Relaxed structures: CdMg4SeTe4

One point defect at a time was put into CdMg4SeTe4: Te vacancy (next to 3 Cd and 3 Mg); Li interstitial. The perfect cell has 30 atoms. Its lattice was held, and the atoms relaxed.

CdMg4SeTe4 (R-3m), relaxed in PBEsol:
{"group": "R-3m", "cell": {"a": 4.128, "c": 50.689}, "sites": [["Cd", "3b", 0, 0, 0.5], ["Mg", "6c", 0, 0, 0.0976], ["Mg", "6c", 0, 0, 0.3036], ["Se", "3a", 0, 0, 0], ["Te", "6c", 0, 0, 0.2018], ["Te", "6c", 0, 0, 0.3971]]}

A neutral Te vacancy (next to 3 Cd and 3 Mg) in CdMg4SeTe4 (R-3m), 30-atom cell, relaxed in PBEsol:
29
Lattice="6.1917 3.5748 0 0 7.1496 0 0 -2.3832 16.8963" pbc="T T T"
Mg 2.053 1.184 1.528
Mg 0.011 4.759 1.528
Mg 4.128 4.782 1.527
Te 0.004 2.381 3.231
Te 4.128 2.388 3.202
Te 2.06 5.955 3.231
Mg 4.128 7.158 4.928
Mg 2.067 3.573 4.954
Mg 6.189 3.573 4.954
Te 2.088 1.18 6.671
Te 4.128 4.798 6.664
Te 6.168 8.33 6.671
Cd 0.026 2.366 8.385
Cd 4.128 2.427 8.375
Cd 2.038 5.941 8.385
Te 2.066 3.571 10.24
Te 6.19 3.571 10.24
Mg 1.944 1.258 12.017
Mg 4.128 4.628 12.017
Mg 0.12 4.833 12.017
Te 4.128 2.296 13.636
Te 2.139 5.999 13.636
Te 6.117 5.999 13.636
Mg 0 -0.002 15.395
Mg 2.063 3.573 15.395
Mg 4.128 7.15 15.486
Se 2.044 1.203 16.87
Se 4.128 4.743 16.87
Se 0.02 4.778 16.87

A neutral Li interstitial in CdMg4SeTe4 (R-3m), 30-atom cell, relaxed in PBEsol:
31
Lattice="6.1917 3.5748 0 0 7.1496 0 0 -2.3832 16.8963" pbc="T T T"
Se 0 0.002 0.012
Se 2.066 3.574 0.013
Se 4.126 7.148 0.013
Mg 2.068 1.195 1.503
Mg 0 4.761 1.507
Mg 4.123 4.769 1.503
Te 0 2.379 3.209
Te 4.128 2.386 3.209
Te 2.064 5.961 3.209
Mg 0 -0.025 4.896
Mg 2.042 3.589 4.892
Mg 4.15 7.163 4.892
Te 2.065 1.193 6.568
Te 4.127 4.768 6.568
Te 0 4.767 6.651
Cd 0 2.17 8.361
Cd 3.945 2.491 8.361
Cd 2.247 6.065 8.361
Li 0 4.766 9.277
Te 0 0.015 10.292
Te 2.078 3.565 10.292
Te 4.114 7.14 10.292
Mg 2.064 1.191 11.99
Mg 4.128 4.766 11.99
Mg 0 4.765 12.152
Te 0 2.361 13.715
Te 4.11 2.393 13.712
Te 2.082 5.968 13.712
Mg 0 -0.012 15.429
Mg 2.056 3.58 15.428
Mg 4.136 7.155 15.428
